Relaxed structures: C3H7NO2

Hydrostatic pressure was applied to C3H7NO2. The atoms and the lattice relaxed at each pressure.

C3H7NO2 (P-1), relaxed in LDA (VASP):
{"group": "P-1", "cell": {"a": 4.911, "b": 6.516, "c": 7.029, "alpha": 82.26, "beta": 73.22, "gamma": 76.27}, "sites": [["C", "2i", 0.0119, 0.282, 0.8509], ["C", "2i", 0.151, 0.1916, 0.3795], ["C", "2i", 0.223, 0.3981, 0.2847], ["H", "2i", 0.032, 0.7871, 0.4848], ["H", "2i", 0.0935, 0.1063, 0.2762], ["H", "2i", 0.2487, 0.0159, 0.9568], ["H", "2i", 0.2855, 0.482, 0.3872], ["H", "2i", 0.3416, 0.0893, 0.4217], ["H", "2i", 0.403, 0.3779, 0.1467], ["H", "2i", 0.4435, 0.2233, 0.8532], ["N", "2i", 0.2574, 0.1637, 0.8794], ["O", "2i", 0.0345, 0.4739, 0.7621], ["O", "2i", 0.224, 0.7784, 0.1008]]}

C3H7NO2 (P-1), relaxed in r2SCAN+D3(BJ)-ATM (our DFT code):
{"group": "P-1", "cell": {"a": 5.009, "b": 6.872, "c": 7.256, "alpha": 80.29, "beta": 74.58, "gamma": 77.08}, "sites": [["C", "2i", 0.0179, 0.2788, 0.8462], ["C", "2i", 0.123, 0.2041, 0.3663], ["C", "2i", 0.2052, 0.402, 0.2744], ["H", "2i", 0.0377, 0.7788, 0.4996], ["H", "2i", 0.0416, 0.1388, 0.2705], ["H", "2i", 0.2523, 0.0229, 0.9427], ["H", "2i", 0.2878, 0.4682, 0.3691], ["H", "2i", 0.3074, 0.099, 0.3984], ["H", "2i", 0.3624, 0.3881, 0.1384], ["H", "2i", 0.4387, 0.2177, 0.8421], ["N", "2i", 0.2618, 0.16, 0.8649], ["O", "2i", 0.0489, 0.464, 0.7613], ["O", "2i", 0.2125, 0.7754, 0.1025]]}

C3H7NO2 (P-1), at 1 GPa, relaxed in HSE06+D3 (VASP) (doubtful: two programs disagree under rVV10):
{"group": "P-1", "cell": {"a": 4.795, "b": 6.978, "c": 7.056, "alpha": 79.08, "beta": 76.4, "gamma": 70.67}, "sites": [["C", "2i", 0.05, 0.8362, 0.2664], ["C", "2i", 0.0567, 0.3597, 0.219], ["C", "2i", 0.1644, 0.2596, 0.4074], ["H", "2i", 0.0413, 0.7346, 0.8356], ["H", "2i", 0.113, 0.493, 0.761], ["H", "2i", 0.2452, 0.386, 0.1079], ["H", "2i", 0.2765, 0.3495, 0.4558], ["H", "2i", 0.2766, 0.9192, 0.0039], ["H", "2i", 0.3208, 0.1067, 0.3944], ["H", "2i", 0.4916, 0.8178, 0.1872], ["N", "2i", 0.3016, 0.8363, 0.1373], ["O", "2i", 0.0977, 0.7535, 0.4465], ["O", "2i", 0.2045, 0.097, 0.7751]]}

C3H7NO2 (P-1), at 1 GPa, relaxed in rVV10 (our DFT code) (doubtful: it relaxed to a cell whose proportions differ from the given one's by over 8%):
{"group": "P-1", "cell": {"a": 4.944, "b": 6.639, "c": 7.013, "alpha": 82.63, "beta": 75.64, "gamma": 76.91}, "sites": [["C", "2i", 0.009, 0.285, 0.8477], ["C", "2i", 0.1503, 0.1867, 0.3729], ["C", "2i", 0.2282, 0.3911, 0.2835], ["H", "2i", 0.026, 0.7915, 0.4964], ["H", "2i", 0.0865, 0.1098, 0.2668], ["H", "2i", 0.2547, 0.0203, 0.9398], ["H", "2i", 0.2973, 0.4676, 0.3877], ["H", "2i", 0.3348, 0.0832, 0.4176], ["H", "2i", 0.3952, 0.3747, 0.1473], ["H", "2i", 0.4402, 0.2214, 0.8382], ["N", "2i", 0.26, 0.1619, 0.8617], ["O", "2i", 0.0338, 0.4765, 0.7614], ["O", "2i", 0.225, 0.771, 0.0965]]}

C3H7NO2 (P-1), at 1 GPa, relaxed in r2SCAN+D3(BJ) (our DFT code) (doubtful: two programs disagree under rVV10):
{"group": "P-1", "cell": {"a": 4.808, "b": 6.839, "c": 7.004, "alpha": 80.16, "beta": 76.92, "gamma": 71.0}, "sites": [["C", "2i", 0.0525, 0.8375, 0.2672], ["C", "2i", 0.0537, 0.3601, 0.2177], ["C", "2i", 0.1602, 0.2595, 0.4069], ["H", "2i", 0.0446, 0.736, 0.8385], ["H", "2i", 0.1142, 0.4897, 0.7612], ["H", "2i", 0.2417, 0.3858, 0.1073], ["H", "2i", 0.2698, 0.3517, 0.4588], ["H", "2i", 0.2762, 0.9202, 0.0039], ["H", "2i", 0.3152, 0.1038, 0.3939], ["H", "2i", 0.493, 0.8163, 0.1867], ["N", "2i", 0.303, 0.8354, 0.1366], ["O", "2i", 0.1032, 0.7535, 0.4475], ["O", "2i", 0.2014, 0.0941, 0.773]]}

C3H7NO2 (P-1), at 1 GPa, relaxed in LDA (VASP):
{"group": "P-1", "cell": {"a": 4.71, "b": 6.618, "c": 6.789, "alpha": 81.88, "beta": 77.51, "gamma": 70.43}, "sites": [["C", "2i", 0.0542, 0.3636, 0.2148], ["C", "2i", 0.0559, 0.8386, 0.2633], ["C", "2i", 0.16, 0.2619, 0.4078], ["H", "2i", 0.0455, 0.7363, 0.8484], ["H", "2i", 0.1214, 0.4778, 0.7626], ["H", "2i", 0.2493, 0.3881, 0.1018], ["H", "2i", 0.2703, 0.3593, 0.4657], ["H", "2i", 0.2734, 0.929, 0.9923], ["H", "2i", 0.3273, 0.0993, 0.3916], ["H", "2i", 0.4944, 0.1774, 0.8172], ["N", "2i", 0.306, 0.8416, 0.131], ["O", "2i", 0.1063, 0.7514, 0.4467], ["O", "2i", 0.2086, 0.0907, 0.7764]]}

C3H7NO2 (P-1), at 1 GPa, relaxed in r2SCAN+D3(BJ)-ATM (our DFT code):
{"group": "P-1", "cell": {"a": 4.82, "b": 6.858, "c": 7.018, "alpha": 80.02, "beta": 76.8, "gamma": 71.14}, "sites": [["C", "2i", 0.0516, 0.8378, 0.2671], ["C", "2i", 0.0535, 0.3601, 0.2182], ["C", "2i", 0.1602, 0.2596, 0.4069], ["H", "2i", 0.0452, 0.7358, 0.8372], ["H", "2i", 0.1132, 0.4903, 0.7607], ["H", "2i", 0.2409, 0.3857, 0.1073], ["H", "2i", 0.2698, 0.3517, 0.4582], ["H", "2i", 0.2752, 0.9213, 0.004], ["H", "2i", 0.3147, 0.1046, 0.3938], ["H", "2i", 0.4911, 0.8178, 0.1865], ["N", "2i", 0.3016, 0.8369, 0.1366], ["O", "2i", 0.1021, 0.7541, 0.4471], ["O", "2i", 0.2013, 0.095, 0.773]]}

C3H7NO2 (P-1), at 2 GPa, relaxed in HSE06+D3 (VASP):
{"group": "P-1", "cell": {"a": 4.661, "b": 6.784, "c": 7.017, "alpha": 88.57, "beta": 74.38, "gamma": 71.08}, "sites": [["C", "2i", 0.0986, 0.8311, 0.7448], ["C", "2i", 0.3653, 0.6342, 0.2332], ["C", "2i", 0.3913, 0.7397, 0.4103], ["H", "2i", 0.1766, 0.7321, 0.1748], ["H", "2i", 0.2033, 0.087, 0.984], ["H", "2i", 0.3161, 0.49, 0.2729], ["H", "2i", 0.3365, 0.1908, 0.1541], ["H", "2i", 0.3972, 0.348, 0.5468], ["H", "2i", 0.3988, 0.8971, 0.3859], ["H", "2i", 0.4126, 0.404, 0.883], ["N", "2i", 0.1539, 0.1726, 0.1128], ["O", "2i", 0.117, 0.7483, 0.5705], ["O", "2i", 0.3004, 0.9015, 0.77]]}

C3H7NO2 (P-1), at 2 GPa, relaxed in rVV10 (our DFT code):
{"group": "P-1", "cell": {"a": 4.641, "b": 6.698, "c": 7.105, "alpha": 88.08, "beta": 74.23, "gamma": 70.54}, "sites": [["C", "2i", 0.0979, 0.8295, 0.7467], ["C", "2i", 0.3565, 0.633, 0.2357], ["C", "2i", 0.3861, 0.7411, 0.4095], ["H", "2i", 0.1578, 0.7314, 0.1819], ["H", "2i", 0.2013, 0.0902, 0.98], ["H", "2i", 0.3157, 0.4835, 0.2768], ["H", "2i", 0.3391, 0.197, 0.1459], ["H", "2i", 0.3822, 0.9042, 0.387], ["H", "2i", 0.3954, 0.3465, 0.5505], ["H", "2i", 0.4224, 0.4029, 0.8831], ["N", "2i", 0.1516, 0.1797, 0.1071], ["O", "2i", 0.1114, 0.7438, 0.5738], ["O", "2i", 0.3007, 0.9052, 0.7667]]}

C3H7NO2 (P-1), at 2 GPa, relaxed in r2SCAN+D3(BJ) (our DFT code):
{"group": "P-1", "cell": {"a": 4.657, "b": 6.731, "c": 6.998, "alpha": 87.8, "beta": 74.17, "gamma": 69.89}, "sites": [["C", "2i", 0.0962, 0.8322, 0.7435], ["C", "2i", 0.3662, 0.6323, 0.2309], ["C", "2i", 0.3907, 0.7384, 0.4078], ["H", "2i", 0.1756, 0.7332, 0.1719], ["H", "2i", 0.2044, 0.0858, 0.9825], ["H", "2i", 0.3185, 0.4869, 0.2722], ["H", "2i", 0.3384, 0.1911, 0.1505], ["H", "2i", 0.3945, 0.8979, 0.3835], ["H", "2i", 0.397, 0.3521, 0.5476], ["H", "2i", 0.4098, 0.4083, 0.8856], ["N", "2i", 0.1551, 0.1726, 0.1109], ["O", "2i", 0.1122, 0.7486, 0.5695], ["O", "2i", 0.2979, 0.9029, 0.7655]]}

C3H7NO2 (P-1), at 2 GPa, relaxed in LDA (VASP):
{"group": "P-1", "cell": {"a": 4.581, "b": 6.482, "c": 6.846, "alpha": 87.39, "beta": 75.47, "gamma": 69.92}, "sites": [["C", "2i", 0.0937, 0.8325, 0.7471], ["C", "2i", 0.3686, 0.6322, 0.2292], ["C", "2i", 0.3903, 0.7398, 0.4106], ["H", "2i", 0.1657, 0.7337, 0.1689], ["H", "2i", 0.2079, 0.0779, 0.9754], ["H", "2i", 0.334, 0.4738, 0.268], ["H", "2i", 0.3509, 0.1862, 0.1535], ["H", "2i", 0.3894, 0.3537, 0.5415], ["H", "2i", 0.3924, 0.9089, 0.3872], ["H", "2i", 0.4071, 0.4003, 0.8904], ["N", "2i", 0.1602, 0.1683, 0.1094], ["O", "2i", 0.1148, 0.7445, 0.5701], ["O", "2i", 0.3002, 0.9077, 0.7709]]}

C3H7NO2 (P-1), at 2 GPa, relaxed in r2SCAN+D3(BJ)-ATM (our DFT code):
{"group": "P-1", "cell": {"a": 4.668, "b": 6.742, "c": 7.017, "alpha": 88.07, "beta": 74.3, "gamma": 69.9}, "sites": [["C", "2i", 0.097, 0.8323, 0.7433], ["C", "2i", 0.3662, 0.6331, 0.2315], ["C", "2i", 0.3905, 0.7391, 0.4086], ["H", "2i", 0.1738, 0.7332, 0.1742], ["H", "2i", 0.2035, 0.0852, 0.9838], ["H", "2i", 0.3224, 0.4867, 0.2713], ["H", "2i", 0.3371, 0.1901, 0.1521], ["H", "2i", 0.393, 0.8986, 0.3852], ["H", "2i", 0.3973, 0.351, 0.5473], ["H", "2i", 0.4115, 0.4052, 0.8852], ["N", "2i", 0.1542, 0.172, 0.1121], ["O", "2i", 0.1135, 0.7486, 0.5695], ["O", "2i", 0.298, 0.9027, 0.7662]]}
